In3Ga3Al2Sb8 (R3m)

The starting structure is that of InSb (F-43m), with 1/4 of the In replaced by Al and 3/8 of the In replaced by Ga in one ordered arrangement.

We optimised the atoms and lattice with plane-wave r2SCAN in our DFT code, keeping the symmetry. We then ran the hybrid HSE06 (our DFT code) on the result.

Computing times, on virtual CPUs of a shared AMD EPYC server
Method | k-points | One run
r2SCAN (our DFT code) | 6×6×6 | 1.9 min on 2 CPUs
TM (VASP) | 6×6×6 | not given
HSE06 (our DFT code) | 4×4×4 | 89 s on 8 CPUs
HISS+SOC (our DFT code) | 4×4×4 | 5.3 min on 16 CPUs
One run is the wall time to compute the 16-atom cell from scratch, at fixed geometry with those k-points, plus any analysis of its bands, orbitals and charges, which differs between methods.

Spin-orbit coupling is left out of the properties listed below, though the crystal holds Sb. For the thermal conductivity, force constants were fitted to randomly displaced supercells, with k-meshes of their own, for the phonons' Boltzmann equation with three-phonon, four-phonon and isotope scattering. The crystal is perfect, ordered and at its 0 K volume, and conduction and scattering by electrons are left out. With r2SCAN or PBEsol, half of about 90 measured crystals came within a fifth and nine in ten within a factor of 2, not counting the softest and most anharmonic, for which no value is given. Where a gap was too narrow for Born charges, long-range dipole forces are left out, which in tests changed a value by up to about 10%. A random alloy can conduct several times less than an ordered one, and tens of times less if its masses differ widely. A learned potential lacks long-range dipole forces, and is typically 10 to 25% from DFT.

The crystal is trigonal (R3m). Its primitive cell in extended XYZ format, in Å:
16
Lattice="4.4574 0 0 -2.2287 -3.8602 0 0 2.5735 -29.1468" pbc="T T T"
Al 0 0 -21.963
Al 2.229 -1.287 -7.198
Ga 0 0 -0.186
Ga 0 0 -10.706
Ga 0 -2.573 -3.677
In 2.229 1.287 -25.633
In 2.229 -1.287 -18.245
In 0 -2.573 -14.378
Sb 2.229 -1.287 -26.681
Sb 2.229 1.287 -22.799
Sb 0 0 -19.297
Sb 2.229 -1.287 -15.428
Sb 0 -2.573 -11.546
Sb 0 0 -8.038
Sb 2.229 -1.287 -4.52
Sb 0 -2.573 -1.019

Method | Band gap (eV) | Formation energy (eV/atom) | Volume per atom (Å³) | Mean lattice thermal conductivity at 300 K (W/(m K))
r2SCAN | 0.10 | −0.222 | 31.34 | 11.8
HSE06 | 0.42 | n/a | n/a | n/a

The r2SCAN gap is so narrow that the bands may be crossed or inverted. The machine-learned potential PET-OMAD-S disagrees on the mean lattice thermal conductivity at 300 K, giving 7.8 W/(m K). PBEsol in our DFT code disagrees on the formation energy, giving −0.081 eV/atom.

At 0 K, r2SCAN finds no imaginary vibration at the zone centre.